Relaxed structures: SmLaRh2Pt2

Biaxial strain was applied to SmLaRh2Pt2 in the (001) plane. Positive strain is tensile. The atoms and the rest of the lattice relaxed, so that the only stress is the imposed one.

SmLaRh2Pt2 (Imm2), -1.5% biaxial strain in the (001) plane, spin-polarized, relaxed in PBEsol (VASP):
{"group": "Imm2", "cell": {"a": 5.286, "b": 5.325, "c": 7.749}, "sites": [["La", "2a", 0, 0, 0.0004], ["Pt", "4c", 0.2495, 0, 0.6248], ["Rh", "4d", 0, 0.2496, 0.3753], ["Sm", "2b", 0, 0.5, 0.7492]]}

SmLaRh2Pt2 (Imm2), +3% biaxial strain in the (001) plane, other dimensions held, spin-polarized, relaxed in PBEsol (VASP):
{"group": "Imm2", "cell": {"a": 5.528, "b": 5.569, "c": 7.617}, "sites": [["La", "2a", 0, 0, 0.997], ["Pt", "4c", 0.2495, 0, 0.3754], ["Rh", "4d", 0, 0.2495, 0.6249], ["Sm", "2b", 0, 0.5, 0.2524]]}
